Crystal record: Co2NiGe3 (P4/mmm)

Co2NiGe3 was built from Co2NiAl3 (P4/mmm) by replacing Al by Ge.

How was it computed?
VASP relaxed the cell in PBEsol, with PBE PAW potentials (Co, Ni, Ge_d), a 500 eV cutoff, Gaussian smearing of 0.1 eV. That geometry also served for TM (VASP). A copy was also relaxed with the machine-learned potential PET-OMat-S and r2SCAN (GPAW).

Computing times, on virtual CPUs of a shared Intel Xeon server
Method | k-points | One run
PBEsol (VASP) | 12×12×4 | not given
TM (VASP) | 12×12×4 | not given
r2SCAN (GPAW) | 12×12×4 | 16 min on 8 CPUs
PET-OMat-S | n/a | under 1 s on 1 CPU
PBEsol+DMFT (w2dynamics) | 16×16×6 | not given
One run is the wall time to compute the 6-atom cell from scratch, at fixed geometry with those k-points, plus any analysis of its bands, orbitals and charges, which differs between methods. DMFT's k-points and times are for primitive cells, which can have fewer atoms, and one run covers its bands and all the iterations of its loop.

A machine-learned potential finds that this structure, once disturbed, distorts and gains at least 44 meV per atom. TM is Tao and Mo's meta-GGA, which comes from an expansion of the density matrix. The density of states is a broadened average over interpolated bands, and can be 20% or more from the value at the Fermi level itself. Bulk Co2NiGe3 was computed with parallel spins. At its relaxed geometry under PBEsol, the lower of two antiparallel starts ends within 15 meV per magnetic atom, so the true order is left open.

Where are the atoms?
Tetragonal, P4/mmm (No. 123), with a = 2.881 Å, c = 8.771 Å
Ge 1d (1/2, 1/2, 1/2), 2h (1/2, 1/2, 0.170)
Co 2g (0, 0, 0.337)
Ni 1a (0, 0, 0)

What does the calculation predict?
Method | Formation energy (eV/atom) | Spin moment per atom (μB) | Volume per atom (Å³) | Density of states at E_F (states/eV per atom)
PBEsol | −0.114 | 0.21 | 12.13 | 0.71
PET-OMat-S | −0.030 | n/a | 12.72 | n/a
TM | n/a | 0.26 | n/a | 0.48
r2SCAN | 0.083 | 0.29 | 12.30 | 0.35

It has no band gap in PBEsol, and the states at the Fermi level are mainly Co d. Dynamical mean-field theory (PBEsol+DMFT in w2dynamics; U = 7.3 eV and J = 0.88 eV on Co d; U = 8.5 eV and J = 0.93 eV on Ni d) describes the paramagnet at 600 K. Such results depend on U and J. The paramagnet is a Fermi liquid. It has a mass enhancement of 1.5 and no large unscreened d moment.

What is known of its stability?
At 0 K, PET-OMat-S finds almost no stiffness against one strain.